Relaxed structures: BP

Films of BP with (10-10) faces were cut to different thicknesses. Each has the bulk's composition, and bare surfaces. The in-plane lattice was held at the bulk's, and all atoms relaxed.

The (10-10) surface of BP (P63mc), 5.5 Å film, relaxed in PBEsol (GPAW):
8
Lattice="3.1811 0 0 0 5.2773 0 0 0 16.6713" pbc="T T F"
P 1.591 1.93 6.466
B 1.591 0.132 6.842
B 0 2.609 7.349
P 0 4.554 7.391
P 0 1.916 9.28
B 0 5.247 9.322
B 1.591 2.771 9.83
P 1.591 4.568 10.205
